Crystal record: CaMgY2O8 (Cm)

This crystal was modelled from CaYO4 (Cm) by replacing 50% of the Ca by Mg in an ordered pattern.

VASP relaxed the cell in r2SCAN, with PBE PAW potentials (O, Mg, Ca_sv, Y_sv), a 520 eV cutoff, Gaussian smearing of 0.1 eV. A copy was also relaxed with the machine-learned potential MACE-MPA-0.

Computing times, on virtual CPUs of a shared Intel Xeon server
Method | k-points | One run
r2SCAN (VASP) | 9×5×9 | not given
r2SCAN (GPAW) | 9×5×9 | 30 min on 8 CPUs
TASK (VASP) | 9×5×9 | not given
LAK (VASP) | 9×5×9 | not given
MACE-MPA-0 | n/a | under 1 s on 1 CPU
One run is the wall time to compute the 12-atom cell from scratch, at fixed geometry with those k-points, plus any analysis of its bands, orbitals and charges, which differs between methods.

The density of states is a broadened average over interpolated bands, and can be 20% or more from the value at the Fermi level itself. A review of the runs doubts the density of states, as the average over energy may be far from the value at the Fermi level itself, and can even change the other way.

Monoclinic, Cm (No. 8), with a = 13.649 Å, b = 3.672 Å, c = 6.569 Å, β = 110.9°
O 2a (0.6767, 0, 0.643), 2a (0.1876, 0, 0.148), 2a (0.5367, 0, 0.185), 2a (0.0343, 0, 0.732), 2a (0.8719, 0, 0.267), 2a (0.3768, 0, 0.785), 2a (0.8525, 0, 0.047), 2a (0.3225, 0, 0.564)
Mg 2a (0.0128, 0, 0.020)
Ca 2a (0.4901, 0, 0.503)
Y 2a (0.7083, 0, 0.339), 2a (0.2091, 0, 0.837)

Property | Method and value
Formation energy (eV/atom) | r2SCAN gives −2.490, MACE-MPA-0 gives −2.457
Volume per atom (Å³) | r2SCAN gives 12.81, MACE-MPA-0 gives 13.65
Density of states within 0.4 eV of E_F (states/eV per atom) | r2SCAN gives 0.79

It has no band gap in r2SCAN, and the states at the Fermi level are mainly O p.

At 0 K, MACE-MPA-0 finds a vibration that is very soft or unstable. Its r2SCAN energy of mixing from CaYO4 and MgYO4 in the Cm structure is −5 meV/atom.